Relaxed structures: Hf4C2AsTe

Films of Hf4C2AsTe with (11-20) faces were cut to different thicknesses. Each has the bulk's composition, and bare surfaces. Indices refer to the conventional cell of the ordered crystal (P-6m2). The in-plane lattice was held at the bulk's, and all atoms relaxed.

The (11-20) surface of Hf4C2AsTe (P-6m2), 3.4 Å film, relaxed in r2SCAN:
16
Lattice="12.7476 0 0 0 6.0162 0 0 0 14.7153" pbc="T T F"
Te 6.374 1.807 5.44
As 0 2.208 5.975
C 3.249 5.012 6.945
C 9.499 5.012 6.945
Hf 1.736 0.554 7.211
Hf 11.012 0.554 7.211
Hf 4.732 3.456 7.236
Hf 8.016 3.456 7.236
Hf 4.732 0.448 7.479
Hf 8.016 0.448 7.479
Hf 1.736 3.563 7.504
Hf 11.012 3.563 7.504
C 3.249 2.004 7.771
C 9.499 2.004 7.771
As 0 5.216 8.74
Te 6.374 4.815 9.276

The (11-20) surface of Hf4C2AsTe (P-6m2), 3.4 Å film, relaxed in PBEsol:
16
Lattice="12.728 0 0 0 5.9457 0 0 0 14.7153" pbc="T T F"
Te 6.364 1.693 5.469
As 0 2.275 5.972
C 3.23 4.952 6.932
C 9.498 4.952 6.932
Hf 1.722 0.572 7.151
Hf 11.006 0.572 7.151
Hf 4.71 3.393 7.193
Hf 8.018 3.393 7.193
Hf 4.71 0.42 7.522
Hf 8.018 0.42 7.522
Hf 1.722 3.544 7.564
Hf 11.006 3.544 7.564
C 3.23 1.979 7.783
C 9.498 1.979 7.783
As 0 5.248 8.743
Te 6.364 4.666 9.246

The (11-20) surface of Hf4C2AsTe (P-6m2), 5.1 Å film, relaxed in r2SCAN:
24
Lattice="12.7476 0 0 0 6.0162 0 0 0 16.4307" pbc="T T F"
Te 6.374 1.221 5.877
As 0 2.699 6.189
Hf 1.969 0.921 6.578
Hf 10.779 0.921 6.578
Hf 4.128 3.135 6.553
Hf 8.62 3.135 6.553
C 3.073 5.018 6.722
C 9.674 5.018 6.722
As 0 0.033 8.215
C 3.096 2.014 8.215
C 9.651 2.014 8.215
Hf 1.744 3.996 8.215
Te 6.374 3.981 8.215
Hf 11.004 3.996 8.215
Hf 4.344 6.015 8.215
Hf 8.404 6.015 8.215
C 3.073 5.018 9.709
C 9.674 5.018 9.709
Hf 1.969 0.921 9.852
Hf 10.779 0.921 9.852
Hf 4.128 3.135 9.878
Hf 8.62 3.135 9.878
As 0 2.699 10.241
Te 6.374 1.221 10.553

The (11-20) surface of Hf4C2AsTe (P-6m2), 5.1 Å film, relaxed in PBEsol:
24
Lattice="12.728 0 0 0 5.9457 0 0 0 16.4307" pbc="T T F"
Te 6.364 1.155 5.97
As 0 2.672 6.253
Hf 1.97 0.908 6.609
Hf 10.758 0.908 6.609
Hf 4.153 3.106 6.587
Hf 8.575 3.106 6.587
C 3.075 4.962 6.715
C 9.653 4.962 6.715
As 0 0.044 8.215
Hf 4.354 0.024 8.215
Hf 8.374 0.024 8.215
C 3.094 1.998 8.215
C 9.634 1.998 8.215
Hf 1.753 3.942 8.215
Te 6.364 3.927 8.215
Hf 10.975 3.942 8.215
C 3.075 4.962 9.716
C 9.653 4.962 9.716
Hf 1.97 0.908 9.822
Hf 10.758 0.908 9.822
Hf 4.153 3.106 9.844
Hf 8.575 3.106 9.844
As 0 2.672 10.178
Te 6.364 1.155 10.46

The (11-20) surface of Hf4C2AsTe (P-6m2), 6.9 Å film, relaxed in r2SCAN:
32
Lattice="12.7476 0 0 0 6.0162 0 0 0 18.146" pbc="T T F"
Te 6.374 1.251 5.8
As 0 2.746 6.196
Hf 1.9 0.904 6.643
Hf 10.847 0.904 6.643
Hf 4.197 3.162 6.619
Hf 8.551 3.162 6.619
C 3.069 5.017 6.692
C 9.678 5.017 6.692
Hf 4.271 0.014 8.223
Hf 8.477 0.014 8.223
C 3.065 1.993 8.187
C 9.683 1.993 8.187
Hf 1.798 3.959 8.168
Hf 10.949 3.959 8.168
Te 6.374 4.059 8.164
As 0 5.965 8.153
Hf 4.271 3.022 9.923
Hf 8.477 3.022 9.923
Hf 1.798 0.951 9.978
Hf 10.949 0.951 9.978
Te 6.374 1.051 9.981
As 0 2.957 9.993
C 3.065 5.001 9.959
C 9.683 5.001 9.959
Hf 4.197 0.154 11.527
Hf 8.551 0.154 11.527
C 3.069 2.009 11.454
C 9.678 2.009 11.454
Hf 1.9 3.912 11.503
Hf 10.847 3.912 11.503
As 0 5.754 11.95
Te 6.374 4.259 12.346

The (11-20) surface of Hf4C2AsTe (P-6m2), 6.9 Å film, relaxed in PBEsol:
32
Lattice="12.728 0 0 0 5.9457 0 0 0 18.146" pbc="T T F"
Te 6.364 1.15 5.943
As 0 2.734 6.291
Hf 4.197 3.11 6.645
Hf 8.531 3.11 6.645
Hf 1.911 0.901 6.664
Hf 10.817 0.901 6.664
C 3.073 4.96 6.704
C 9.655 4.96 6.704
Hf 4.285 0.029 8.218
Hf 8.443 0.029 8.218
C 3.067 1.98 8.204
C 9.661 1.98 8.204
Hf 1.811 3.924 8.188
Hf 10.917 3.924 8.188
Te 6.364 3.997 8.172
As 0 5.911 8.161
Hf 4.285 3.002 9.928
Hf 8.443 3.002 9.928
C 3.067 4.953 9.942
C 9.661 4.953 9.942
Hf 1.811 0.951 9.958
Te 6.364 1.024 9.974
Hf 10.917 0.951 9.958
As 0 2.938 9.985
C 3.073 1.987 11.442
C 9.655 1.987 11.442
Hf 4.197 0.138 11.501
Hf 8.531 0.138 11.501
Hf 1.911 3.874 11.482
Hf 10.817 3.874 11.482
As 0 5.706 11.855
Te 6.364 4.123 12.203

The (11-20) surface of Hf4C2AsTe (P-6m2), 8.6 Å film, relaxed in r2SCAN:
40
Lattice="12.7476 0 0 0 6.0162 0 0 0 19.8613" pbc="T T F"
Te 6.374 1.221 5.786
As 0 2.731 6.142
Hf 1.903 0.917 6.626
Hf 10.844 0.917 6.626
Hf 4.164 3.135 6.586
Hf 8.584 3.135 6.586
C 3.056 5.011 6.723
C 9.692 5.011 6.723
Te 6.374 4.03 8.086
Hf 4.283 0 8.198
Hf 8.464 0 8.198
C 3.072 2.014 8.177
C 9.676 2.014 8.177
Hf 1.786 3.986 8.204
Hf 10.961 3.986 8.204
As 0 6.003 8.176
Hf 1.889 0.991 9.931
Hf 10.858 0.991 9.931
Te 6.374 1.05 9.931
As 0 2.942 9.931
Hf 4.236 3.034 9.931
Hf 8.511 3.034 9.931
C 3.064 5.019 9.931
C 9.683 5.019 9.931
Hf 4.283 0 11.663
Hf 8.464 0 11.663
C 3.072 2.014 11.684
C 9.676 2.014 11.684
Hf 1.786 3.986 11.657
Hf 10.961 3.986 11.657
As 0 6.003 11.685
Te 6.374 4.03 11.776
C 3.056 5.011 13.138
C 9.692 5.011 13.138
Hf 1.903 0.917 13.236
Hf 10.844 0.917 13.236
Hf 4.164 3.135 13.275
Hf 8.584 3.135 13.275
As 0 2.731 13.719
Te 6.374 1.221 14.076

The (11-20) surface of Hf4C2AsTe (P-6m2), 8.6 Å film, relaxed in PBEsol:
40
Lattice="12.728 0 0 0 5.9457 0 0 0 19.8613" pbc="T T F"
Te 6.364 1.151 5.912
As 0 2.708 6.241
Hf 4.173 3.095 6.627
Hf 8.555 3.095 6.627
Hf 1.912 0.909 6.662
Hf 10.816 0.909 6.662
C 3.055 4.954 6.734
C 9.673 4.954 6.734
Te 6.364 3.976 8.12
As 0 0 8.201
Hf 4.291 0.01 8.213
Hf 8.437 0.01 8.213
C 3.074 1.993 8.202
C 9.654 1.993 8.202
Hf 1.795 3.942 8.223
Hf 10.933 3.942 8.223
Hf 1.897 0.979 9.931
Te 6.364 1.037 9.931
Hf 10.831 0.979 9.931
As 0 2.911 9.931
Hf 4.239 3.002 9.931
Hf 8.489 3.002 9.931
C 3.066 4.961 9.931
C 9.662 4.961 9.931
Hf 4.291 0.01 11.648
Hf 8.437 0.01 11.648
Hf 1.795 3.942 11.639
Hf 10.933 3.942 11.639
As 0 0 11.66
C 3.074 1.993 11.659
C 9.654 1.993 11.659
Te 6.364 3.976 11.741
C 3.055 4.954 13.127
C 9.673 4.954 13.127
Hf 1.912 0.909 13.199
Hf 10.816 0.909 13.199
Hf 4.173 3.095 13.235
Hf 8.555 3.095 13.235
As 0 2.708 13.62
Te 6.364 1.151 13.95
